Relaxed structures: YNb2Pd9

One point defect at a time was put into YNb2Pd9: Nb vacancy; Pd vacancy (site 2 of 4); Nb-on-Pd antisite (site 3 of 4). The perfect cell has 24 atoms. Its lattice was held, and the atoms relaxed.

YNb2Pd9 (P4/mmm), relaxed in r2SCAN:
{"group": "P4/mmm", "cell": {"a": 3.983, "c": 12.025}, "sites": [["Nb", "2g", 0, 0, 0.3343], ["Pd", "1c", 0.5, 0.5, 0], ["Pd", "2e", 0, 0.5, 0.5], ["Pd", "2h", 0.5, 0.5, 0.3399], ["Pd", "4i", 0, 0.5, 0.1789], ["Y", "1a", 0, 0, 0]]}

YNb2Pd9 (P4/mmm), relaxed in PBEsol:
{"group": "P4/mmm", "cell": {"a": 3.954, "c": 11.928}, "sites": [["Nb", "2g", 0, 0, 0.3341], ["Pd", "1c", 0.5, 0.5, 0], ["Pd", "2e", 0, 0.5, 0.5], ["Pd", "2h", 0.5, 0.5, 0.3395], ["Pd", "4i", 0, 0.5, 0.1784], ["Y", "1a", 0, 0, 0]]}

YNb2Pd9 (P4/mmm), relaxed in r2SCAN+D3(BJ):
{"group": "P4/mmm", "cell": {"a": 3.96, "c": 11.952}, "sites": [["Nb", "2g", 0, 0, 0.3342], ["Pd", "1c", 0.5, 0.5, 0], ["Pd", "2e", 0, 0.5, 0.5], ["Pd", "2h", 0.5, 0.5, 0.3396], ["Pd", "4i", 0, 0.5, 0.1782], ["Y", "1a", 0, 0, 0]]}

A neutral Nb vacancy in YNb2Pd9 (P4/mmm), 24-atom cell, relaxed in r2SCAN:
{"group": "I4mm", "cell": {"a": 5.633, "c": 24.049}, "sites": [["Nb", "2a", 0, 0, 0.3315], ["Nb", "2a", 0, 0, 0.6642], ["Nb", "2a", 0, 0, 0.8266], ["Pd", "4b", 0, 0.5, 0.1704], ["Pd", "4b", 0, 0.5, 0.3303], ["Pd", "4b", 0, 0.5, 0.4988], ["Pd", "8c", 0.2479, 0.2479, 0.0911], ["Pd", "8c", 0.2491, 0.2491, 0.7506], ["Pd", "8c", 0.2499, 0.2499, 0.9095], ["Y", "2a", 0, 0, 0.0009], ["Y", "2a", 0, 0, 0.5058]]}

A neutral Nb vacancy in YNb2Pd9 (P4/mmm), 24-atom cell, relaxed in PBEsol:
{"group": "I4mm", "cell": {"a": 5.592, "c": 23.855}, "sites": [["Nb", "2a", 0, 0, 0.3315], ["Nb", "2a", 0, 0, 0.6647], ["Nb", "2a", 0, 0, 0.8271], ["Pd", "4b", 0, 0.5, 0.1702], ["Pd", "4b", 0, 0.5, 0.3303], ["Pd", "4b", 0, 0.5, 0.499], ["Pd", "8c", 0.248, 0.248, 0.0908], ["Pd", "8c", 0.2494, 0.2494, 0.7504], ["Pd", "8c", 0.2499, 0.2499, 0.9099], ["Y", "2a", 0, 0, 0.001], ["Y", "2a", 0, 0, 0.5054]]}

A neutral Pd vacancy (site 2 of 4) in YNb2Pd9 (P4/mmm), 24-atom cell, relaxed in r2SCAN:
{"group": "Fmmm", "cell": {"a": 7.966, "b": 7.966, "c": 24.049}, "sites": [["Nb", "16n", 0.242, 0, 0.0799], ["Pd", "4b", 0, 0, 0.5], ["Pd", "8c", 0, 0.25, 0.25], ["Pd", "8e", 0.25, 0.25, 0], ["Pd", "8i", 0, 0, 0.1604], ["Pd", "8i", 0, 0, 0.3424], ["Pd", "16j", 0.25, 0.25, 0.1595], ["Pd", "16m", 0, 0.2444, 0.0788], ["Y", "8d", 0.25, 0, 0.25]]}

A neutral Pd vacancy (site 2 of 4) in YNb2Pd9 (P4/mmm), 24-atom cell, relaxed in PBEsol:
{"group": "Fmmm", "cell": {"a": 7.909, "b": 7.909, "c": 23.855}, "sites": [["Nb", "16n", 0.2424, 0, 0.08], ["Pd", "4b", 0, 0, 0.5], ["Pd", "8c", 0, 0.25, 0.25], ["Pd", "8e", 0.25, 0.25, 0], ["Pd", "8i", 0, 0, 0.1605], ["Pd", "8i", 0, 0, 0.342], ["Pd", "16j", 0.25, 0.25, 0.1598], ["Pd", "16m", 0, 0.245, 0.0791], ["Y", "8d", 0.25, 0, 0.25]]}

A neutral Nb-on-Pd antisite (site 3 of 4) in YNb2Pd9 (P4/mmm), 24-atom cell, relaxed in r2SCAN:
{"group": "I4mm", "cell": {"a": 5.633, "c": 24.049}, "sites": [["Nb", "2a", 0, 0, 0.1703], ["Nb", "4b", 0, 0.5, 0.1664], ["Nb", "4b", 0, 0.5, 0.3324], ["Pd", "2a", 0, 0, 0.3312], ["Pd", "2a", 0, 0, 0.4974], ["Pd", "2a", 0, 0, 0.6696], ["Pd", "2a", 0, 0, 0.8327], ["Pd", "2a", 0, 0, 0.9989], ["Pd", "8c", 0.2473, 0.2473, 0.5878], ["Pd", "8c", 0.2487, 0.2487, 0.7521], ["Pd", "8c", 0.2497, 0.2497, 0.4106], ["Y", "4b", 0, 0.5, 0.0001]]}

A neutral Nb-on-Pd antisite (site 3 of 4) in YNb2Pd9 (P4/mmm), 24-atom cell, relaxed in PBEsol:
{"group": "I4mm", "cell": {"a": 5.592, "c": 23.855}, "sites": [["Nb", "2a", 0, 0, 0.17], ["Nb", "4b", 0, 0.5, 0.1664], ["Nb", "4b", 0, 0.5, 0.3326], ["Pd", "2a", 0, 0, 0.3314], ["Pd", "2a", 0, 0, 0.4975], ["Pd", "2a", 0, 0, 0.6694], ["Pd", "2a", 0, 0, 0.8328], ["Pd", "2a", 0, 0, 0.999], ["Pd", "8c", 0.2473, 0.2473, 0.5876], ["Pd", "8c", 0.2488, 0.2488, 0.752], ["Pd", "8c", 0.2497, 0.2497, 0.4109], ["Y", "4b", 0, 0.5, 0.5]]}

A neutral Nb-on-Pd antisite (site 3 of 4) in YNb2Pd9 (P4/mmm), 24-atom cell, relaxed in r2SCAN+D3(BJ):
{"group": "I4mm", "cell": {"a": 5.601, "c": 23.904}, "sites": [["Nb", "2a", 0, 0, 0.1703], ["Nb", "4b", 0, 0.5, 0.1664], ["Nb", "4b", 0, 0.5, 0.3325], ["Pd", "2a", 0, 0, 0.3313], ["Pd", "2a", 0, 0, 0.4975], ["Pd", "2a", 0, 0, 0.6694], ["Pd", "2a", 0, 0, 0.8328], ["Pd", "2a", 0, 0, 0.9989], ["Pd", "8c", 0.2474, 0.2474, 0.5875], ["Pd", "8c", 0.2487, 0.2487, 0.7521], ["Pd", "8c", 0.2497, 0.2497, 0.4109], ["Y", "4b", 0, 0.5, 0]]}
